Relaxed structures: TiSiC2

In TiSiC2, every Ti atom was replaced by V, Zr or Hf. Each began in the structure of TiSiC2, and the atoms and the lattice relaxed within its symmetry.

VSiC2 (P63mc), relaxed in PBE (GPAW):
{"group": "P6_3mc", "cell": {"a": 3.116, "c": 10.588}, "sites": [["C", "2a", 0, 0, 0.0064], ["C", "2b", "1/3", "2/3", 0.2447], ["Si", "2a", 0, 0, 0.1895], ["V", "2b", "1/3", "2/3", 0.4354]]}

HfSiC2 (P63mc), held on the lattice of TiSiC2, relaxed in PBE (GPAW):
{"group": "P6_3mc", "cell": {"a": 3.197, "c": 10.733}, "sites": [["C", "2a", 0, 0, 0.0176], ["C", "2b", "1/3", "2/3", 0.2357], ["Hf", "2b", "1/3", "2/3", 0.4345], ["Si", "2a", 0, 0, 0.1882]]}
